Pb2Sn2SeSTe2 (P2/m)

This crystal was built from PbSnSeTe (P2/m; itself made from PbSnTe2 by substitution) by replacing 50% of the Se by S in an ordered pattern.

We optimised the atoms and lattice with plane-wave r2SCAN in our DFT code, keeping the symmetry. We then ran the hybrid HSE06 (PySCF) on the result. For comparison we relaxed it with PBEsol (our DFT code).

Computing times, on virtual CPUs of a shared AMD EPYC server
Method | k-points | One run
r2SCAN (our DFT code) | 4×6×4 | 72 s on 1 CPU
r2SCAN (VASP) | 4×6×4 | not given
PBEsol (our DFT code) | 4×6×4 | 57 s on 1 CPU
SCAN (VASP) | 4×6×4 | not given
HSE12 (VASP) | 2×3×2 | not given
HSE06 (PySCF) | 2×3×2 | not given
One run is the wall time to compute the 8-atom cell from scratch, at fixed geometry with those k-points, plus any analysis of its bands, orbitals and charges, which differs between methods.

A machine-learned potential finds that this structure, once disturbed, distorts and gains at least 7 meV per atom. Spin-orbit coupling is left out of the properties listed below, though the crystal holds Pb and Te. The formation energy's elemental references include the S8 molecule.

Property | Method and value
Band gap (eV) | r2SCAN gives 0.00, HSE06 gives 0.21, PBEsol gives 0.00
Formation energy (eV/atom) | r2SCAN gives −0.440, PBEsol gives −0.397
Volume per atom (Å³) | r2SCAN gives 30.19, PBEsol gives 29.01
Bulk modulus (GPa) | PBEsol gives 51
Shear modulus (GPa) | PBEsol gives 29
Debye temperature from elasticity (K) | PBEsol gives 215

It has no band gap in r2SCAN. GAM in the program VASP disagrees on the volume per atom, giving 33.49 Å³.

The polar vibrations of monochalcogenides of Ge, Sn or Pb are sensitive to the pseudopotential, the basis and, with a narrow gap or none, the k-mesh. Under one functional, two programs can differ on them by tens of cm⁻¹, and even on whether the cell is stable, so a difference between methods needn't come from the functional. At 0 K, r2SCAN finds it unstable, with imaginary vibration at the zone centre (down to 99i cm⁻¹).

The crystal is monoclinic, P2/m (No. 10), with a = 7.610 Å, b = 4.409 Å, c = 7.632 Å, β = 109.4°. Its sites are S 1c (0, 0, 1/2); Se 1b (0, 1/2, 0); Sn 2n (0.230, 1/2, 0.739); Te 1d (1/2, 0, 0), 1h (1/2, 1/2, 1/2); Pb 2m (0.227, 0, 0.249). Sn has 2 S at 3.02, 1 Se at 3.06 and 3 Te at 3.17 to 3.21 Å.